Relaxed structures: Al3In5O12

In Al3In5O12, every In atom was replaced by Ga or Y. Each began in the structure of Al3In5O12, and the atoms and the lattice relaxed within its symmetry.

Al3Ga5O12 (P1), relaxed in PBE (VASP):
20
Lattice="7.3307 0.0045 -0.0254 0.0028 4.9842 -0.0098 -0.0185 -0.0101 5.1053" pbc="T T T"
Ga 2.825 1.27 0.144
Ga 0.822 3.74 0.113
O 6.158 3.073 0.401
O 4.78 0.464 0.628
O 0.051 0.265 1.249
O 3.75 2.733 1.302
O 1.121 2.956 1.977
O 2.524 0.594 2.106
Al 4.439 1.249 2.409
Ga 6.432 3.762 2.352
Al 0.772 1.239 2.683
Ga 2.805 3.722 2.682
O 6.184 1.906 2.95
O 4.779 4.52 3.161
O 0.051 4.766 3.749
O 3.761 2.244 3.858
O 1.13 1.949 4.471
O 2.585 4.394 4.626
Ga 6.419 1.212 4.918
Al 4.43 3.724 4.947

Y5Al3O12 (P-1), held on the lattice of Al3In5O12, relaxed in PBE (VASP):
{"group": "P-1", "cell": {"a": 5.224, "b": 5.386, "c": 7.747, "alpha": 91.56, "beta": 90.34, "gamma": 90.13}, "sites": [["Al", "1c", 0, 0.5, 0], ["Al", "1f", 0.5, 0, 0.5], ["Al", "1g", 0, 0.5, 0.5], ["O", "2i", 0.11, 0.5361, 0.7417], ["O", "2i", 0.1625, 0.7921, 0.0642], ["O", "2i", 0.2017, 0.7933, 0.4507], ["O", "2i", 0.2869, 0.3279, 0.0635], ["O", "2i", 0.2935, 0.2952, 0.4488], ["O", "2i", 0.4002, 0.0355, 0.7273], ["Y", "1d", 0.5, 0, 0], ["Y", "2i", 0.0136, 0.0607, 0.2629], ["Y", "2i", 0.4786, 0.5545, 0.2647]]}
